Computed properties of BaCa3Se4 (Imma)

This crystal was derived from BaCa3Se4 (P4/mmm) by rearranging the Ca and Ba atoms into a pattern of space group Imma.

Method
Structure relaxed by HSE06 in the program VASP. Relaxed separately: r2SCAN (VASP) and the machine-learned potential PET-OMAD-S.

Computing times, on virtual CPUs of a shared Intel Xeon server
Method | k-points | One run
HSE06 (VASP) | 3×3×3 | not given
r2SCAN (VASP) | 4×4×4 | not given
GLLB-SC (GPAW) | 4×4×4 | 48 min on 2 CPUs
PET-OMAD-S | n/a | under 1 s on 1 CPU
One run is the wall time to compute the 16-atom cell from scratch, at fixed geometry with those k-points, plus any analysis of its bands, orbitals and charges, which differs between methods. Semilocal runs correct the energies, forces and stresses of HSE06 (VASP) for a coarse k-mesh, and a single run's time leaves them out.

The HSE06 k-mesh is coarse, which can put its gap about 0.05 eV off.

Structure
The crystal is orthorhombic (Imma). Its primitive cell in POSCAR format:
BaCa3Se4
1.0
-4.3665 4.3665 0
-4.3724 -4.3724 0
4.3695 0.003 12.1928
Ca Ba Se
6 2 8
Direct
0.2458 0.2458 0.4915
0.7503 0.7503 0.5006
0.1292 0.6292 0.2585
0.6247 0.1247 0.2494
0.3724 0.8724 0.7448
0.0026 0.0026 0.0052
0.874 0.374 0.748
0.501 0.501 0.002
0.0085 0.5085 0.0171
0.4982 0.9982 0.9965
0.2508 0.7508 0.5017
0.7434 0.2434 0.4868
0.1242 0.1242 0.2483
0.6316 0.6316 0.2632
0.3665 0.3665 0.7329
0.8768 0.8768 0.7535

Stability
At 0 K, PET-OMAD-S finds no imaginary vibration in a supercell of 64 atoms.

Properties
Method | Band gap (eV) | Formation energy (eV/atom) | Volume per atom (Å³) | Bulk modulus (GPa)
HSE06 | 2.93 | −2.171 | 29.10 | n/a
r2SCAN | 2.44 | −2.266 | 29.15 | n/a
PET-OMAD-S | n/a | −1.980 | 28.14 | 46

In HSE06 the gap is direct in this ordered cell; the valence edge is mainly Se p; the conduction edge is mainly Ca d and Ba d. GLLB-SC in the program GPAW disagrees on the band gap, giving 3.99 eV.